Relaxed structures: CuPtSb

Films of CuPtSb were cut with (001), (010) or (110) faces. Each has the bulk's composition, and bare surfaces. Indices refer to the conventional cell of the ordered crystal (Cmce). The in-plane lattice was held at the bulk's, and all atoms relaxed.

CuPtSb (Cmce), relaxed in PBEsol:
{"group": "Cmce", "cell": {"a": 5.372, "b": 11.981, "c": 6.447}, "sites": [["Cu", "8e", 0.25, 0.0398, 0.25], ["Pt", "8f", 0, 0.117, 0.9361], ["Sb", "8f", 0, 0.1655, 0.5289]]}

The (001) surface of CuPtSb (Cmce), 12.9 Å film, relaxed in r2SCAN:
24
Lattice="6.5908 -0.001 0 -2.2071 4.9226 0 0 0 25.5223" pbc="T T F"
Sb 4.235 1.899 6.476
Pt 3.13 4.36 6.791
Cu -0.131 1.419 7.897
Cu -1.235 3.881 7.897
Pt 4.175 1.872 9.197
Sb 2.545 4.097 9.321
Sb 1.799 0.807 9.632
Pt 0.178 3.036 9.895
Cu 5.596 1.029 11.193
Cu 4.491 3.494 11.193
Pt 1.307 0.586 12.294
Sb 0.712 3.275 12.54
Sb 3.672 1.646 12.983
Pt 3.077 4.336 13.229
Cu -0.107 1.428 14.329
Cu -1.212 3.893 14.329
Pt 4.206 1.886 15.627
Sb 2.585 4.115 15.89
Sb 1.839 0.825 16.201
Pt 0.209 3.05 16.325
Cu 5.619 1.041 17.625
Cu 4.515 3.502 17.625
Pt 1.253 0.562 18.732
Sb 0.149 3.023 19.046

The (001) surface of CuPtSb (Cmce), 12.9 Å film, relaxed in PBEsol:
24
Lattice="6.5651 -0.0003 0 -2.198 4.9022 0 0 0 25.5223" pbc="T T F"
Sb 4.16 1.865 6.545
Pt 3.09 4.329 6.821
Cu -0.157 1.382 7.946
Cu -1.27 3.866 7.946
Pt 4.159 1.865 9.244
Sb 2.526 4.077 9.365
Sb 1.786 0.801 9.657
Pt 0.159 3.015 9.914
Cu 5.584 1.029 11.21
Cu 4.483 3.485 11.21
Pt 1.296 0.581 12.302
Sb 0.716 3.265 12.548
Sb 3.651 1.637 12.974
Pt 3.071 4.321 13.22
Cu -0.116 1.417 14.312
Cu -1.217 3.873 14.312
Pt 4.208 1.887 15.608
Sb 2.581 4.101 15.865
Sb 1.841 0.825 16.158
Pt 0.208 3.037 16.279
Cu 5.638 1.036 17.576
Cu 4.524 3.52 17.576
Pt 1.277 0.573 18.701
Sb 0.207 3.037 18.977

The (010) surface of CuPtSb (Cmce), 12.0 Å film, relaxed in r2SCAN:
24
Lattice="6.5104 0 0 0 5.3948 0 0 0 22.9567" pbc="T T F"
Sb 6.3 0 6.374
Sb 3.465 2.697 6.374
Pt 3.753 0 7.128
Pt 6.013 2.697 7.128
Cu 1.628 1.349 7.843
Cu 1.628 4.046 7.843
Cu 4.883 1.349 9.009
Cu 4.883 4.046 9.009
Pt 2.756 0 9.871
Pt 0.499 2.697 9.871
Sb 0.141 0 10.474
Sb 3.114 2.697 10.474
Sb 3.396 0 12.483
Sb 6.369 2.697 12.483
Pt 6.012 0 13.085
Pt 3.754 2.697 13.085
Cu 1.628 1.349 13.948
Cu 1.628 4.046 13.948
Cu 4.883 1.349 15.113
Cu 4.883 4.046 15.113
Pt 0.497 0 15.829
Pt 2.758 2.697 15.829
Sb 3.045 0 16.583
Sb 0.21 2.697 16.583

The (010) surface of CuPtSb (Cmce), 12.0 Å film, relaxed in PBEsol:
24
Lattice="6.4469 0 0 0 5.3724 0 0 0 22.9567" pbc="T T F"
Sb 6.24 0 6.418
Sb 3.431 2.686 6.418
Pt 3.69 0 7.133
Pt 5.981 2.686 7.133
Cu 1.612 1.343 7.899
Cu 1.612 4.029 7.899
Cu 4.835 1.343 8.993
Cu 4.835 4.029 8.993
Pt 2.74 0 9.868
Pt 0.484 2.686 9.868
Sb 0.132 0 10.483
Sb 3.092 2.686 10.483
Sb 3.355 0 12.474
Sb 6.315 2.686 12.474
Pt 5.963 0 13.088
Pt 3.707 2.686 13.088
Cu 1.612 1.343 13.963
Cu 1.612 4.029 13.963
Cu 4.835 1.343 15.058
Cu 4.835 4.029 15.058
Pt 0.466 0 15.824
Pt 2.757 2.686 15.824
Sb 3.016 0 16.539
Sb 0.207 2.686 16.539

The (110) surface of CuPtSb (Cmce), 9.8 Å film, relaxed in r2SCAN:
24
Lattice="6.5104 0 0 0 6.5908 0 0 0 21.6567" pbc="T T F"
Sb 3.149 1.758 6.731
Pt 0.546 1.335 6.763
Cu 1.513 5.537 7.16
Cu 4.99 6.427 7.396
Sb 6.225 3.742 7.465
Pt 3.639 4.174 7.825
Pt 2.881 0.2 8.938
Sb 0.232 0.701 9.252
Cu 1.633 4.503 9.47
Cu 4.896 5.4 9.823
Sb 3.455 2.568 9.988
Pt 6.086 3.096 10.162
Pt 0.425 5.673 11.495
Sb 3.055 6.201 11.669
Cu 1.614 3.369 11.833
Cu 4.877 4.266 12.187
Sb 6.278 1.477 12.404
Pt 3.629 1.979 12.719
Pt 2.872 4.595 13.832
Sb 0.285 5.027 14.192
Cu 1.52 2.342 14.261
Cu 4.998 3.231 14.497
Sb 3.362 0.42 14.926
Pt 5.964 0.843 14.894

The (110) surface of CuPtSb (Cmce), 9.8 Å film, relaxed in PBEsol:
24
Lattice="6.4469 0 0 0 6.5651 0 0 0 21.6567" pbc="T T F"
Pt 0.546 1.336 6.767
Sb 3.149 1.762 6.759
Cu 1.492 5.539 7.157
Cu 4.968 6.385 7.387
Sb 6.181 3.729 7.486
Pt 3.6 4.176 7.838
Pt 2.867 0.189 8.937
Sb 0.227 0.705 9.26
Cu 1.615 4.506 9.473
Cu 4.856 5.373 9.821
Sb 3.413 2.557 9.996
Pt 6.031 3.093 10.169
Pt 0.416 5.641 11.487
Sb 3.034 6.178 11.661
Cu 1.591 3.362 11.836
Cu 4.832 4.229 12.183
Sb 6.219 1.465 12.397
Pt 3.58 1.98 12.719
Pt 2.847 4.558 13.818
Sb 0.266 5.006 14.171
Cu 1.478 2.349 14.27
Cu 4.955 3.196 14.5
Sb 3.298 0.407 14.898
Pt 5.901 0.833 14.89
